Relaxed structures: CoO

In CoO, every Co atom was replaced by Zn or Cd. Each began in the structure of CoO, and the atoms and the lattice relaxed within its symmetry.

CoO (Fm-3m), spin-polarized, not the ground state, relaxed in PBEsol (Quantum ESPRESSO):
{"group": "Fm-3m", "cell": {"a": 4.178}, "sites": [["Co", "4a", 0, 0, 0], ["O", "4b", 0, 0, 0.5]]}
